Relaxed structures: ZrO2

In ZrO2, every O atom was replaced by H, C or S. Each began in the structure of ZrO2, and the atoms and the lattice relaxed within its symmetry.

ZrH2 (I41/amd), unstable to distortion according to a learned potential, relaxed in PBE (VASP):
{"group": "I4_1/amd", "origin": 2, "cell": {"a": 3.719, "c": 10.605}, "sites": [["H", "8e", 0, 0.25, 0.0623], ["Zr", "4a", 0, 0.25, 0.875]]}

ZrC2 (I41/amd), unstable to distortion according to a learned potential, relaxed in PBE (VASP):
{"group": "I4_1/amd", "origin": 2, "cell": {"a": 4.33, "c": 10.836}, "sites": [["C", "8e", 0, 0.25, 0.0858], ["Zr", "4a", 0, 0.25, 0.875]]}

ZrS2 (I41/amd), relaxed in PBE (VASP):
{"group": "I4_1/amd", "origin": 2, "cell": {"a": 5.089, "c": 11.25}, "sites": [["S", "8e", 0, 0.25, 0.1016], ["Zr", "4a", 0, 0.25, 0.875]]}

ZrC2 (I41/amd), held on the lattice of ZrO2, relaxed in PBE (VASP):
{"group": "I4_1/amd", "origin": 2, "cell": {"a": 4.032, "c": 10.771}, "sites": [["C", "8e", 0, 0.25, 0.0806], ["Zr", "4a", 0, 0.25, 0.875]]}
